Relaxed structures from a DFT study of K on Si's site in SiO2 (P3221)

They can include metastable forms and reference structures, such as a clean host or a free molecule. Learned potentials proposed many of the starting structures, and made any amorphous part.

A periodic cell (KO48Si23, net moment 1 μB), relaxed in DD-RSH-CAM:
72
Lattice="-4.9196 -8.521 0 -9.8392 0 0 0 0 -10.8317" pbc="T T T"
Si -13.517 -6.465 -10.684
Si -8.95 -6.438 -10.492
O -9.625 -1.985 -10.377
O -4.722 -1.871 -10.181
O -5.177 -6.592 -10.124
O -2.245 -2.577 -9.955
O -7.154 -2.743 -9.805
O -10.14 -7.02 -9.605
O -12.527 -6.48 -9.457
O -7.684 -6.132 -9.537
Si -8.574 -2.345 -9.266
Si -3.566 -2.214 -9.151
Si -6.234 -6.397 -8.954
O -8.355 -0.835 -8.662
Si -11.411 -6.818 -8.312
O -3.958 -3.493 -8.305
O -9.099 -3.384 -8.195
O -3.297 -0.98 -8.18
O -6.253 -7.773 -8.103
O -5.846 -5.217 -7.944
O -10.696 -5.475 -7.78
O -10.908 -8.359 -7.646
Si -2.468 0 -7.258
Si -4.973 -4.086 -7.239
Si -9.89 -4.306 -7.146
O -12.723 -6.708 -6.992
O -5.887 -2.884 -6.697
O -8.284 -7.434 -6.541
O -10.921 -3.344 -6.397
K -9.062 -0.32 -6.379
O -6.501 -0.311 -6.411
O -8.85 -4.903 -6.091
O -1.706 -0.858 -6.135
O -4.151 -4.654 -5.996
Si -13.256 -6.041 -5.659
Si -6.145 -1.733 -5.634
Si -8.459 -6.304 -5.43
Si -1.4 -2.218 -5.342
O -4.606 -6.859 -4.806
O -7.455 -2.112 -4.766
O -7.078 -6.056 -4.677
O -12.074 -5.896 -4.597
O -4.968 -1.614 -4.573
O -9.618 -6.817 -4.465
O -2.609 -2.558 -4.416
O -9.948 -1.975 -4.449
Si -5.815 -6.454 -3.785
Si -10.946 -6.492 -3.644
Si -8.601 -2.217 -3.629
Si -3.791 -1.956 -3.546
O -5.3 -5.242 -2.9
O -11.457 -7.78 -2.85
O -3.413 -0.619 -2.784
O -6.346 -7.544 -2.735
O -8.7 -3.563 -2.743
O -8.445 -0.977 -2.655
O -10.583 -5.366 -2.606
O -4.053 -3.071 -2.456
Si -7.425 -8.279 -1.791
Si -9.792 -4.297 -1.768
Si -7.42 -0.095 -1.81
Si -4.705 -4.331 -1.745
O -10.863 -3.175 -1.383
O -6.516 -1.117 -0.986
O -8.377 -7.379 -0.871
O -5.873 -3.692 -0.868
O -13.165 -7.67 -0.845
O -3.702 -5.136 -0.786
O -1.671 -0.715 -0.828
O -9.251 -5.026 -0.445
Si -1.215 -2.103 -0.232
Si -6.064 -2.33 -0.064
